Relaxed structures: Fe3Se4

Films of Fe3Se4 with (010) faces were cut to different thicknesses. Each has the bulk's composition, and bare surfaces. The in-plane lattice was held at the bulk's, and all atoms relaxed.

Fe3Se4 (C2/m), spin-polarized, relaxed in PBE:
{"group": "C2/m", "cell": {"a": 12.307, "b": 3.42, "c": 6.091, "beta": 116.71}, "sites": [["Fe", "2a", 0, 0, 0], ["Fe", "4i", 0.239, 0.5, 0.6906], ["Se", "4i", 0.1072, 0, 0.441], ["Se", "4i", 0.1371, 0.5, 0.979]]}

The (010) surface of Fe3Se4 (C2/m), 6.8 Å film, spin-polarized, relaxed in PBE:
28
Lattice="11.0047 0.0015 0 -0.3099 6.0831 0 0 0 18.133" pbc="T T F"
Se 6.725 1.299 6.318
Se 3.969 4.785 6.318
Se 1.593 0.909 6.485
Se 9.101 5.176 6.485
Fe 5.347 3.042 7
Fe 8.076 3.034 7.008
Fe 2.619 3.05 7.008
Fe 0 0 8.114
Fe 8.071 0.322 8.202
Se 9.746 2.004 8.177
Se 0.949 4.08 8.177
Fe 2.623 5.763 8.202
Se 4.016 1.882 8.37
Se 6.679 4.202 8.37
Se 1.331 1.16 9.763
Se 9.364 4.925 9.763
Fe 8.281 2.722 9.931
Fe 2.414 3.363 9.931
Se 6.606 1.039 9.956
Fe 5.347 3.042 10.019
Se 4.089 5.045 9.956
Fe 0 0 11.133
Fe 8.276 0.01 11.125
Fe 2.419 6.075 11.125
Se 3.754 2.134 11.648
Se 6.941 3.951 11.648
Se 9.627 1.744 11.815
Se 1.068 4.34 11.815
